Tetragonal LaAu4Sn3 from first principles

LaAu4Sn3 was derived from LaAu4Ga3 (P4/mmm) by replacing Ga by Al, then replacing Al by Sn.

Method
r2SCAN: meta-GGA DFT (our DFT code), gave the structure
HSE06: hybrid DFT (our DFT code), relaxed for itself
PBEsol: plane-wave DFT (our DFT code), relaxed for itself
PET-OMat-S: machine-learned potential, relaxed for itself

Computing times, on virtual CPUs of a shared AMD EPYC server
Method | k-points | One run
r2SCAN (our DFT code) | 8×8×4 | 76 s on 1 CPU
r2SCAN (VASP) | 8×8×4 | not given
PBEsol (our DFT code) | 8×8×4 | 62 s on 1 CPU
r2SCAN+D3(BJ)-ATM+SOC (our DFT code) | 8×8×4 | 96 s on 2 CPUs
HSE06 (our DFT code) | 7×7×3 | 57 s on 6 CPUs
PET-OMat-S | n/a | under 1 s on 1 CPU
One run is the wall time to compute the 8-atom cell from scratch, at fixed geometry with those k-points, plus any analysis of its bands, orbitals and charges, which differs between methods.

A machine-learned potential finds that this structure, once disturbed, distorts and gains at least 41 meV per atom. HSE06 tends to make a metal's bands too wide and its moments too large, so a GGA is often nearer to measurement. The density of states is a broadened average over interpolated bands, and can be 20% or more from the value at the Fermi level itself.

Properties
Formation energy (eV/atom): r2SCAN gives −0.398, HSE06 gives −0.409, PBEsol gives −0.393, PET-OMat-S gives −0.398
Volume per atom (Å³): r2SCAN gives 23.80, HSE06 gives 23.75, PBEsol gives 23.18, PET-OMat-S gives 24.55
Density of states at E_F (states/eV per atom): r2SCAN gives 0.40, HSE06 gives 0.30, PBEsol gives 0.41
Highest phonon at Γ (cm⁻¹): HSE06 gives 198, PBEsol gives 200, PET-OMat-S gives 184

It has no band gap in r2SCAN. It has none in HSE06 either. MS-B86bl in the program VASP has no result, as it failed a test of convergence.

Stability
At 0 K, PBEsol finds it unstable, with imaginary vibration at the zone centre (down to 45i cm⁻¹).

Structure
The crystal is tetragonal, P4/mmm (No. 123), with a = 4.810 Å, c = 8.231 Å. Its sites are Sn 1b (0, 0, 1/2), 2h (1/2, 1/2, 0.168); La 1a (0, 0, 0); Au 4i (0, 1/2, 0.317).